Hexagonal AuC6 from first principles

The starting structure is that of LiC6 (P6/mmm), with Li replaced by Au.

How was it computed?
PBEsol: plane-wave DFT (VASP), gave the structure
r2SCAN+SOC: meta-GGA DFT (our DFT code), relaxed for itself
PET-OMAD-S: machine-learned potential, relaxed for itself

Computing times, on virtual CPUs of a shared Intel Xeon (Granite Rapids) server
Method | k-points | One run
PBEsol (VASP) | 10×10×7 | not given
r2SCAN+SOC (our DFT code) | 10×10×7 | 2.2 min on 8 CPUs
PET-OMAD-S | n/a | under 1 s on 1 CPU
One run is the wall time to compute the 7-atom cell from scratch, at fixed geometry with those k-points, plus any analysis of its bands, orbitals and charges, which differs between methods.

A machine-learned potential finds that this structure, once disturbed, distorts and gains at least 163 meV per atom. The density of states is a broadened average over interpolated bands, and can be 20% or more from the value at the Fermi level itself. The formation energy's elemental references include diamond-cubic C.

Where are the atoms?
The crystal is hexagonal (P6/mmm). Its primitive cell in fractional coordinates:
a, b, c = 4.258, 4.258, 5.427 Å; α, β, γ = 90°, 90°, 120°
C 0 0.3338 0.5
C 0.6662 0.6662 0.5
C 0.3338 0 0.5
C 0 0.6662 0.5
C 0.3338 0.3338 0.5
C 0.6662 0 0.5
Au 0 0 0

What is known of its stability?
At 0 K, PBEsol finds it unstable, with imaginary vibration at the zone centre (down to 57i cm⁻¹). In PBEsol it is unstable against its elements.

What does the calculation predict?
Property | Method and value
Formation energy (eV/atom) | PBEsol gives 0.410, PET-OMAD-S gives 0.422
Volume per atom (Å³) | PBEsol gives 12.18, r2SCAN+SOC gives 13.50, PET-OMAD-S gives 12.49
Density of states at E_F (states/eV per atom) | PBEsol gives 0.19, r2SCAN+SOC gives 0.18
Highest phonon at Γ (cm⁻¹) | PBEsol gives 1586, PET-OMAD-S gives 1571

It has no band gap in PBEsol, and the states at the Fermi level are mainly Au s. PBE in our DFT code has no result, as it relaxes the crystal to another structure.